Relaxed structures: CeAuGe

Biaxial strain was applied to CeAuGe in the (11-20) plane. Positive strain is tensile. The atoms and the rest of the lattice relaxed, so that the only stress is the imposed one.

CeAuGe (P63mc), -0.8% biaxial strain in the (11-20) plane, spin-polarized, relaxed in PBEsol (VASP):
{"group": "Cmc2_1", "cell": {"a": 4.431, "b": 7.562, "c": 7.718}, "sites": [["Au", "4a", 0, 0.3324, 0.7688], ["Ce", "4a", 0, 0.0018, 0.4981], ["Ge", "4a", 0, 0.3329, 0.2235]]}

CeAuGe (P63mc), -1.6% biaxial strain in the (11-20) plane, spin-polarized, relaxed in PBEsol (VASP):
{"group": "Cmc2_1", "cell": {"a": 4.461, "b": 7.501, "c": 7.656}, "sites": [["Au", "4a", 0, 0.3316, 0.7692], ["Ce", "4a", 0, 0.0036, 0.498], ["Ge", "4a", 0, 0.3324, 0.2233]]}

CeAuGe (P63mc), -2.4% biaxial strain in the (11-20) plane, spin-polarized, relaxed in PBEsol (VASP):
{"group": "Cmc2_1", "cell": {"a": 4.494, "b": 7.44, "c": 7.594}, "sites": [["Au", "4a", 0, 0.3307, 0.7699], ["Ce", "4a", 0, 0.0056, 0.4977], ["Ge", "4a", 0, 0.3319, 0.2229]]}

CeAuGe (P63mc), -2.4% biaxial strain in the (11-20) plane, other dimensions held, spin-polarized, relaxed in PBEsol (VASP):
{"group": "Cmc2_1", "cell": {"a": 4.401, "b": 7.44, "c": 7.594}, "sites": [["Au", "4a", 0, 0.3319, 0.7686], ["Ce", "4a", 0, 0.003, 0.4978], ["Ge", "4a", 0, 0.3325, 0.224]]}
